Relaxed structures: SnPt2S3Se3

Sheets with different numbers of layers were taken from layered SnPt2S3Se3, stacked as in the bulk. Each sheet stands free in vacuum, and its atoms and in-plane lattice relaxed.

SnPt2S3Se3 (Cm), relaxed in LDA (SIESTA):
{"group": "Cm", "cell": {"a": 12.226, "b": 3.69, "c": 8.109, "beta": 97.3}, "sites": [["Pt", "2a", 0.1746, 0.5, 0.3421], ["Pt", "2a", 0.3296, 0, 0.6596], ["S", "2a", 0.0182, 0.5, 0.7741], ["S", "2a", 0.1472, 0, 0.5231], ["S", "2a", 0.359, 0.5, 0.4787], ["Se", "2a", 0.2106, 0, 0.1435], ["Se", "2a", 0.2878, 0.5, 0.8541], ["Se", "2a", 0.4735, 0, 0.2308], ["Sn", "2a", 0.4995, 0.5, 0.9939]]}

A sheet of SnPt2S3Se3 (Cm), 1 layer, relaxed in PBE+D3(BJ) (VASP):
9
Lattice="3.6604 0 0 -1.8302 9.4699 0 0 0 15.8919" pbc="T T F"
Se 1.83 7.198 6.483
S 1.83 1.243 6.554
S 0 4.188 6.67
Sn 0 0.024 7.916
Pt 1.83 3.211 7.918
Pt 0 6.237 7.91
S 1.83 5.25 9.131
Se 0 2.302 9.37
Se 0 8.226 9.445

A sheet of SnPt2S3Se3 (Cm), 1 layer, relaxed in LDA (SIESTA):
9
Lattice="3.6307 0 0 -1.8153 9.3874 0 0 0 15.8919" pbc="T T F"
Se 1.815 7.136 6.469
S 1.815 1.242 6.557
S 0 4.151 6.671
Sn 0 0.022 7.916
Pt 1.815 3.188 7.911
Pt 0 6.171 7.914
S 1.815 5.205 9.131
Se 0 2.279 9.382
Se 0 8.157 9.447

A sheet of SnPt2S3Se3 (Cm), 2 layers, relaxed in PBE+D3(BJ) (VASP):
18
Lattice="3.6766 0 0 -1.8383 9.5059 0 0 0 21.1417" pbc="T T F"
Se 1.838 7.203 6.421
S 1.838 1.24 6.501
S 0 4.176 6.613
Sn 0 0.003 7.837
Pt 0 6.238 7.841
Pt 1.838 3.208 7.869
S 1.838 5.26 9.056
Se 0 2.277 9.296
Se 0 8.232 9.357
Se 1.838 1.019 11.803
S 0 4.541 11.883
S 1.838 7.46 12.006
Pt 0 0.03 13.202
Sn 1.838 3.318 13.237
Pt 0 6.502 13.25
S 0 8.557 14.435
Se 0 2.021 14.735
Se 1.838 5.584 14.698

A sheet of SnPt2S3Se3 (Cm), 2 layers, relaxed in LDA (SIESTA):
18
Lattice="3.6559 0 0 -1.828 9.4418 0 0 0 21.1417" pbc="T T F"
Se 1.828 7.15 6.468
S 1.828 1.245 6.561
S 0 4.147 6.669
Sn 0 0 7.886
Pt 1.828 3.193 7.917
Pt 0 6.179 7.903
S 1.828 5.222 9.117
Se 0 2.259 9.361
Se 0 8.176 9.418
Se 1.828 1.014 11.742
S 0 4.523 11.821
S 1.828 7.409 11.948
Pt 0 0.016 13.153
Sn 1.828 3.3 13.186
Pt 0 6.465 13.183
S 0 8.497 14.379
Se 0 2.008 14.679
Se 1.828 5.547 14.65
